Monoclinic La8Al2Ge from first principles

The starting structure is a calculated one from the Alexandria database (agm005933736).

The geometry is from r2SCAN (our DFT code, 500 eV cutoff) under symmetry constraints. Single-point runs followed with the hybrid HSE06 (our DFT code). Values from PBEsol (our DFT code) and the machine-learned potential PET-OMAD-S follow a separate relaxation.

Computing times, on virtual CPUs of a shared AMD EPYC server
Method | k-points | One run
r2SCAN (our DFT code) | 6×5×6 | 95 s on 2 CPUs
r2SCAN (VASP) | 6×5×6 | not given
PBEsol (our DFT code) | 6×5×6 | 1.7 min on 1 CPU
r2SCAN+SOC (our DFT code) | 6×5×6 | 1.7 min on 6 CPUs
HSE06 (our DFT code) | 6×5×6 | 2.6 min on 8 CPUs
HISS (our DFT code) | 6×5×6 | 79 s on 8 CPUs
PET-OMAD-S | n/a | under 1 s on 1 CPU
One run is the wall time to compute the 11-atom cell from scratch, at fixed geometry with those k-points, plus any analysis of its bands, orbitals and charges, which differs between methods.

HSE06 tends to make a metal's bands too wide and its moments too large, so a GGA is often nearer to measurement. The density of states is a broadened average over interpolated bands, and can be 20% or more from the value at the Fermi level itself.

The crystal is monoclinic (C2/m). Its primitive cell in POSCAR format:
La8Al2Ge
1.0
0 5.3692 0
-2.2221 0 6.6326
9.5866 -2.6846 0.2027
Al Ge La
2 1 8
Direct
0.3286 0.2823 0.6572
0.6714 0.7177 0.3428
0 0 0
0.0895 0.4566 0.179
0.9105 0.5434 0.821
0.1558 0.9686 0.3115
0.8442 0.0314 0.6885
0.2844 0.7135 0.5687
0.7156 0.2865 0.4313
0.4997 0.2339 0.9994
0.5003 0.7661 0.0006

Property | r2SCAN | HSE06 | PBEsol | PET-OMAD-S
Formation energy (eV/atom) | −0.344 | n/a | −0.285 | −0.370
Volume per atom (Å³) | 31.26 | n/a | 29.45 | 28.99
Bulk modulus (GPa) | n/a | n/a | 42 | 41
Density of states within 0.4 eV of E_F (states/eV per atom) | 0.99 | 0.79 | 1.10 | n/a
Shear modulus (GPa) | n/a | n/a | 12 | 15
Debye temperature from elasticity (K) | n/a | n/a | 149 | 166
Highest phonon at Γ (cm⁻¹) | n/a | n/a | 234 | 219

It has no band gap in r2SCAN, and the states at the Fermi level are mainly La d. It has none in HSE06 or HISS either.

At 0 K, PBEsol finds no imaginary vibration at the zone centre.